Monoclinic Al5PAs3Sb from first principles

This crystal was built from Ga5PAs3Sb (Imm2; itself made from GaAs by substitution) by replacing Ga by Al, then rearranging the As and Sb atoms into a pattern of space group C2.

Method
Our DFT code relaxed the cell in HSE06, with our DFT code's soft PAW datasets, plane waves to 420 eV, Gaussian smearing of 0.02 eV. A copy was also relaxed with r2SCAN (our DFT code) and the machine-learned potential MACE-MPA-0.

Computing times, on virtual CPUs of a shared AMD EPYC server
Method | k-points | One run
HSE06 (our DFT code) | 4×4×4 | 1.8 min on 6 CPUs
r2SCAN (our DFT code) | 4×4×4 | 2.1 min on 1 CPU
mBJ (VASP) | 4×4×4 | not given
DD-RSH-CAM (our DFT code) | 2×2×2 | 55 s on 2 CPUs
MACE-MPA-0 | n/a | under 1 s on 1 CPU
One run is the wall time to compute the 20-atom cell from scratch, at fixed geometry with those k-points, plus any analysis of its bands, orbitals and charges, which differs between methods. One run of DD-RSH-CAM (our DFT code) leaves out the run for its permittivity.

Spin-orbit coupling is left out of the properties listed below, though the crystal holds Sb. The formation energy's elemental references include orthorhombic P.

Properties
Property | HSE06 | r2SCAN | MACE-MPA-0
Band gap (eV) | 1.87 | 1.59 | n/a
Formation energy (eV/atom) | −0.553 | −0.555 | −0.424
Volume per atom (Å³) | 23.58 | 23.58 | 23.82
Bulk modulus (GPa) | n/a | n/a | 77

In HSE06 the gap is direct in this ordered cell. AK13 in the program VASP disagrees on the band gap, giving 2.43 eV. PBEsol+D3(BJ) in the program VASP disagrees on the band gap, giving 1.09 eV.

Stability
At 0 K, PBEsol in our DFT code finds no imaginary vibration at the zone centre.

Structure
The crystal is monoclinic, C2 (No. 5), with a = 5.738 Å, b = 28.641 Å, c = 5.738 Å, β = 90.0°. Its sites are P 2a (0, 0.2022, 0), 2b (0, 0.7011, 1/2); Al 4c (0.255, 0.2473, 0.250), 4c (0.239, 0.3455, 0.758), 4c (0.236, 0.4515, 0.235), 4c (0.236, 0.0500, 0.265), 4c (0.240, 0.1559, 0.742); As 2a (0, 0.3977, 0), 2a (0, 0.0009, 0), 2b (0, 0.5006, 1/2), 2b (0, 0.1038, 1/2), 2a (0, 0.7969, 0), 2b (0, 0.2957, 1/2); Sb 2b (0, 0.8993, 1/2), 2a (0, 0.6019, 0).